Relaxed structures: PbGeO3

A uniaxial stress strained PbGeO3 along [100]. Positive strain is tensile. Indices refer to the conventional cell of the ordered crystal (Cm). The atoms and the rest of the lattice relaxed, so that the only stress is the imposed one.

PbGeO3 (Cm), -2% uniaxial strain along [100], relaxed in LDA (VASP):
{"group": "Cm", "cell": {"a": 13.34, "b": 2.97, "c": 7.236, "beta": 101.32}, "sites": [["Ge", "2a", 0.1639, 0.5, 0.3092], ["Ge", "2a", 0.399, 0.5, 0.2062], ["O", "2a", 0.0189, 0.5, 0.7601], ["O", "2a", 0.1365, 0, 0.1395], ["O", "2a", 0.1565, 0, 0.4721], ["O", "2a", 0.3059, 0.5, 0.3477], ["O", "2a", 0.3507, 0.5, 0.9655], ["O", "2a", 0.4738, 0, 0.2705], ["Pb", "2a", 0.1369, 0, 0.8165], ["Pb", "2a", 0.3577, 0, 0.7126]]}

PbGeO3 (Cm), -1% uniaxial strain along [100], relaxed in LDA (VASP):
{"group": "Cm", "cell": {"a": 13.475, "b": 2.966, "c": 7.236, "beta": 101.33}, "sites": [["Ge", "2a", 0.1665, 0.5, 0.309], ["Ge", "2a", 0.3982, 0.5, 0.2062], ["O", "2a", 0.0177, 0.5, 0.7618], ["O", "2a", 0.1389, 0, 0.1393], ["O", "2a", 0.1579, 0, 0.4717], ["O", "2a", 0.3065, 0.5, 0.3487], ["O", "2a", 0.3492, 0.5, 0.9657], ["O", "2a", 0.4723, 0, 0.2688], ["Pb", "2a", 0.1352, 0, 0.8141], ["Pb", "2a", 0.3576, 0, 0.7148]]}

PbGeO3 (Cm), +1% uniaxial strain along [100], relaxed in LDA (VASP):
{"group": "Cm", "cell": {"a": 13.747, "b": 2.959, "c": 7.233, "beta": 101.44}, "sites": [["Ge", "2a", 0.171, 0.5, 0.3087], ["Ge", "2a", 0.3966, 0.5, 0.2062], ["O", "2a", 0.0156, 0.5, 0.7642], ["O", "2a", 0.1429, 0, 0.1389], ["O", "2a", 0.1607, 0, 0.4712], ["O", "2a", 0.3074, 0.5, 0.3503], ["O", "2a", 0.3467, 0.5, 0.9656], ["O", "2a", 0.4691, 0, 0.2669], ["Pb", "2a", 0.132, 0, 0.8099], ["Pb", "2a", 0.3578, 0, 0.7179]]}

PbGeO3 (Cm), +2% uniaxial strain along [100], relaxed in LDA (VASP):
{"group": "Cm", "cell": {"a": 13.883, "b": 2.957, "c": 7.23, "beta": 101.57}, "sites": [["Ge", "2a", 0.1731, 0.5, 0.3087], ["Ge", "2a", 0.3959, 0.5, 0.2062], ["O", "2a", 0.0146, 0.5, 0.7652], ["O", "2a", 0.1447, 0, 0.1387], ["O", "2a", 0.1624, 0, 0.4713], ["O", "2a", 0.3079, 0.5, 0.3509], ["O", "2a", 0.3456, 0.5, 0.9655], ["O", "2a", 0.4676, 0, 0.2664], ["Pb", "2a", 0.1303, 0, 0.8083], ["Pb", "2a", 0.3579, 0, 0.7189]]}

PbGeO3 (Cm), +2% uniaxial strain along [100], other dimensions held, relaxed in LDA (VASP):
{"group": "Cm", "cell": {"a": 13.884, "b": 2.962, "c": 7.242, "beta": 101.62}, "sites": [["Ge", "2a", 0.1734, 0.5, 0.3088], ["Ge", "2a", 0.3958, 0.5, 0.2057], ["O", "2a", 0.0145, 0.5, 0.7662], ["O", "2a", 0.145, 0, 0.1389], ["O", "2a", 0.1627, 0, 0.471], ["O", "2a", 0.3082, 0.5, 0.3508], ["O", "2a", 0.3453, 0.5, 0.9653], ["O", "2a", 0.4674, 0, 0.2651], ["Pb", "2a", 0.1301, 0, 0.8088], ["Pb", "2a", 0.3577, 0, 0.7195]]}
